Relaxed structures: Ti

In pure Ti, every Ti atom was replaced by Zr, Nb or Ta. Each began in the structure of Ti, and the atoms and the lattice relaxed within its symmetry.

Ti (P6/mmm), relaxed in PW91 (SIESTA):
{"group": "P6/mmm", "cell": {"a": 4.572, "c": 2.822}, "sites": [["Ti", "1a", 0, 0, 0], ["Ti", "2d", "1/3", "2/3", 0.5]]}

Zr (P6/mmm), relaxed in PW91 (SIESTA):
{"group": "P6/mmm", "cell": {"a": 5.043, "c": 3.14}, "sites": [["Zr", "1a", 0, 0, 0], ["Zr", "2d", "1/3", "2/3", 0.5]]}

Nb (P6/mmm), unstable to distortion according to a learned potential, relaxed in PW91 (SIESTA):
{"group": "P6/mmm", "cell": {"a": 4.896, "c": 2.677}, "sites": [["Nb", "1a", 0, 0, 0], ["Nb", "2d", "1/3", "2/3", 0.5]]}

Ta (P6/mmm), unstable to distortion according to a learned potential, relaxed in PW91 (SIESTA):
{"group": "P6/mmm", "cell": {"a": 4.859, "c": 2.721}, "sites": [["Ta", "1a", 0, 0, 0], ["Ta", "2d", "1/3", "2/3", 0.5]]}
